ZnIn2SnN4 (I-42m)

This crystal was derived from ZnIn2GeN4 (I-42m) by replacing Ge by Sn.

How was it computed?
We optimised the atoms and lattice with plane-wave HSE06 in our DFT code, keeping the symmetry. For comparison we relaxed it with r2SCAN (our DFT code) and the machine-learned potential MACE-MPA-0+D3(BJ).

Computing times, on virtual CPUs of a shared AMD EPYC server
Method | k-points | One run
HSE06 (our DFT code) | 8×8×8 | 65 s on 6 CPUs
r2SCAN (our DFT code) | 8×8×8 | 58 s on 1 CPU
mBJ (VASP) | 8×8×8 | not given
PBE0 (our DFT code) | 3×3×3 | 38 s on 1 CPU
MACE-MPA-0+D3(BJ) | n/a | under 1 s on 1 CPU
One run is the wall time to compute the 8-atom cell from scratch, at fixed geometry with those k-points, plus any analysis of its bands, orbitals and charges, which differs between methods. Semilocal runs correct the energies, forces and stresses of PBE0 (our DFT code) for a coarse k-mesh, and a single run's time leaves them out.

What does the calculation predict?
Property | HSE06 | r2SCAN | MACE-MPA-0+D3(BJ)
Band gap (eV) | 0.85 | 0.11 | n/a
Formation energy (eV/atom) | 0.068 | −0.073 | −0.048
Volume per atom (Å³) | 14.47 | 14.54 | 14.63
Bulk modulus (GPa) | n/a | n/a | 139

PBE0 typically makes a semiconductor's gap 0.5 eV too wide. The hybrid PBE0 in our DFT code disagrees on the band gap, giving 1.53 eV. Local-orbital LDA in the program SIESTA disagrees on the formation energy, giving −0.341 eV/atom.

What is known of its stability?
At 0 K, HSE06 finds no imaginary vibration at the zone centre. In HSE06 it is unstable against its elements.

Where are the atoms?
The crystal is tetragonal (I-42m). Its primitive cell in POSCAR format:
ZnIn2SnN4
1.0
-2.4354 2.4354 4.8801
2.4354 -2.4354 4.8801
2.4354 2.4354 -4.8801
N Zn Sn In
4 1 1 2
Direct
0.1327 0.6301 0
0.3699 0.3699 0.5026
0.6301 0.1327 0
0.8673 0.8673 0.4974
0 0 0
0.5 0.5 0
0.25 0.75 0.5
0.75 0.25 0.5

Zn has 4 N at 2.08 Å; In has 4 N at 2.15 Å; Sn has 4 N at 2.07 Å.